Orthorhombic Ta6Mn4Au5 from first principles

The starting structure is that of Ta2Au (P42/mnm), with the Ta on one of its sites replaced by Mn.

VASP relaxed the atoms and the lattice in PBE, with PBE PAW potentials (Mn_pv, Ta_pv, Au), a 520 eV cutoff, Gaussian smearing of 0.1 eV and 3×3×5 k-points along the computed cell's own vectors. The spins are collinear and spin–orbit coupling is left out, so no moment has an orbital part. An atom's moment is the part within a sphere round it, so the atoms' moments needn't add up to the cell's. In a test, such moments on V to Ni lay typically 0.2 to 0.4 μB from measured ordered moments. In a test, a search of spin orders like the one below ended with antiparallel spins for three in four known antiferromagnets, and with parallel ones for seven in eight ferromagnets.

Computing times, on virtual CPUs of a shared server
Method | k-points | Work | Runs | Total CPU time
PBE (VASP) | 3×3×5 | 1 cell of 30 atoms, relaxed | 7 | 9.2 h
A total includes any relaxation, mostly from another method's geometry, and further runs for band edges, spin states, other properties or references, whose cells and meshes can differ.

The relaxed crystal lies within 0.1 Å of the higher symmetry P42/mnm. In a test of crystals so near a higher symmetry, about one in twenty had stopped over 1 meV per atom short of its minimum. The PBE formation energy is against the pure elements, each relaxed by the same method, and has no fitted corrections. In a test on known compounds, such values lay typically 0.05 eV per atom from measured enthalpies, and over 0.18 in one case of ten.

Net spin moment of the 30-atom cell: PBE gives 0.01 μB
Formation energy: PBE gives 0.028 eV/atom
Volume: PBE gives 16.74 Å³ per atom

In PBE the state given has antiparallel spins that cancel, and no gap or one of under 0.1 eV. Its spins started with sizes of 4 μB on Mn. The crystal was first relaxed from a start with parallel spins, and two other patterns of signs were then tried at that geometry. The lower lay 110 meV per atom of Mn below the first state, so it was relaxed in its turn and is the one given. The first had antiparallel spins that don't cancel, with a net moment of 19.61 μB for this cell. An order that wasn't tried may lie lower. The relaxation kept the symmetry of the atoms and their starting spins. Any distortions of under 0.02 Å were then averaged out. The crystal started in the space group P42/mnm and ended in Pnnm. That change may belong to this one state at 0 K, and need not be seen in a sample.

As the formation energy is positive, the crystal is unstable against its elements in this method.

The crystal is orthorhombic (Pnnm). Its 30-atom cell in POSCAR format:
Ta6Mn4Au5
1.0
9.8061 0 0
0 9.8362 0
0 0 5.207
Mn Ta Au
8 12 10
Direct
0.3646 0.966 0.5
0.6354 0.034 0.5
0.1354 0.466 0
0.8646 0.534 0
0.9642 0.3655 0.5
0.0357 0.6345 0.5
0.4642 0.1345 0
0.5357 0.8655 0
0.1013 0.8994 0.5
0.8987 0.1006 0.5
0.3987 0.3994 0
0.6013 0.6006 0
0.315 0.6863 0.2479
0.685 0.3137 0.2479
0.185 0.1863 0.7479
0.815 0.8137 0.7479
0.685 0.3137 0.7521
0.315 0.6863 0.7521
0.815 0.8137 0.2521
0.185 0.1863 0.2521
0.5 0.5 0.5
0 0 0
0.442 0.2221 0.5
0.558 0.7779 0.5
0.058 0.7221 0
0.942 0.2779 0
0.2231 0.4412 0.5
0.7769 0.5588 0.5
0.7231 0.0588 0
0.2769 0.9412 0

Spin moments in μB, in the same order of atoms:
PBE: −3.14 3.14 −3.14 3.14 −3.17 3.17 3.17 −3.17 0.03 −0.03 0.03 −0.03 0.06 −0.06 0.06 −0.06 −0.06 0.06 −0.06 0.06 0.00 0.00 0.02 −0.02 0.02 −0.02 0.00 0.00 0.00 0.00